Relaxed structures: Na3Sb

A uniaxial stress strained Na3Sb along [010]. Positive strain is tensile. The atoms and the rest of the lattice relaxed, so that the only stress is the imposed one.

Na3Sb (Pmm2), unstable to distortion according to a learned potential, relaxed in r2SCAN (VASP):
{"group": "Pmm2", "cell": {"a": 3.448, "b": 5.411, "c": 6.063}, "sites": [["Na", "1b", 0, 0.5, 0.2992], ["Na", "1c", 0.5, 0, 0.5176], ["Na", "1d", 0.5, 0.5, 0.8485], ["Sb", "1a", 0, 0, 0.0147]]}

Na3Sb (Pmm2), unstable to distortion according to a learned potential, relaxed in PBEsol (GPAW):
{"group": "Pmm2", "cell": {"a": 3.418, "b": 5.413, "c": 6.011}, "sites": [["Na", "1b", 0, 0.5, 0.3041], ["Na", "1c", 0.5, 0, 0.5159], ["Na", "1d", 0.5, 0.5, 0.8472], ["Sb", "1a", 0, 0, 0.0127]]}

Na3Sb (Pmm2), +0.8% uniaxial strain along [010], relaxed in r2SCAN (VASP):
{"group": "Pmm2", "cell": {"a": 3.446, "b": 5.455, "c": 6.049}, "sites": [["Na", "1b", 0, 0.5, 0.2989], ["Na", "1c", 0.5, 0, 0.5174], ["Na", "1d", 0.5, 0.5, 0.8485], ["Sb", "1a", 0, 0, 0.0152]]}

Na3Sb (Pmm2), +0.8% uniaxial strain along [010], relaxed in PBEsol (GPAW):
{"group": "Pmm2", "cell": {"a": 3.415, "b": 5.457, "c": 5.989}, "sites": [["Na", "1b", 0, 0.5, 0.3048], ["Na", "1c", 0.5, 0, 0.5155], ["Na", "1d", 0.5, 0.5, 0.8468], ["Sb", "1a", 0, 0, 0.0129]]}

Na3Sb (Pmm2), +1.6% uniaxial strain along [010], relaxed in r2SCAN (VASP):
{"group": "Pmm2", "cell": {"a": 3.444, "b": 5.498, "c": 6.021}, "sites": [["Na", "1b", 0, 0.5, 0.3005], ["Na", "1c", 0.5, 0, 0.5175], ["Na", "1d", 0.5, 0.5, 0.8471], ["Sb", "1a", 0, 0, 0.0149]]}

Na3Sb (Pmm2), +1.6% uniaxial strain along [010], relaxed in PBEsol (GPAW):
{"group": "Pmm2", "cell": {"a": 3.415, "b": 5.501, "c": 5.965}, "sites": [["Na", "1b", 0, 0.5, 0.3055], ["Na", "1c", 0.5, 0, 0.5151], ["Na", "1d", 0.5, 0.5, 0.8465], ["Sb", "1a", 0, 0, 0.013]]}

Na3Sb (Pmm2), +2.4% uniaxial strain along [010], relaxed in r2SCAN (VASP):
{"group": "Pmm2", "cell": {"a": 3.447, "b": 5.541, "c": 5.993}, "sites": [["Na", "1b", 0, 0.5, 0.3014], ["Na", "1c", 0.5, 0, 0.5171], ["Na", "1d", 0.5, 0.5, 0.8465], ["Sb", "1a", 0, 0, 0.0149]]}

Na3Sb (Pmm2), +2.4% uniaxial strain along [010], relaxed in PBEsol (GPAW):
{"group": "Pmm2", "cell": {"a": 3.415, "b": 5.544, "c": 5.941}, "sites": [["Na", "1b", 0, 0.5, 0.3061], ["Na", "1c", 0.5, 0, 0.5146], ["Na", "1d", 0.5, 0.5, 0.8462], ["Sb", "1a", 0, 0, 0.0131]]}

Na3Sb (Pmm2), +2.4% uniaxial strain along [010], other dimensions held, relaxed in r2SCAN (VASP):
{"group": "Pmm2", "cell": {"a": 3.447, "b": 5.541, "c": 6.066}, "sites": [["Na", "1b", 0, 0.5, 0.2981], ["Na", "1c", 0.5, 0, 0.5178], ["Na", "1d", 0.5, 0.5, 0.8477], ["Sb", "1a", 0, 0, 0.0163]]}

Na3Sb (Pmm2), +2.4% uniaxial strain along [010], other dimensions held, relaxed in PBEsol (GPAW):
{"group": "Pmm2", "cell": {"a": 3.414, "b": 5.544, "c": 6.015}, "sites": [["Na", "1b", 0, 0.5, 0.3035], ["Na", "1c", 0.5, 0, 0.5163], ["Na", "1d", 0.5, 0.5, 0.8458], ["Sb", "1a", 0, 0, 0.0144]]}
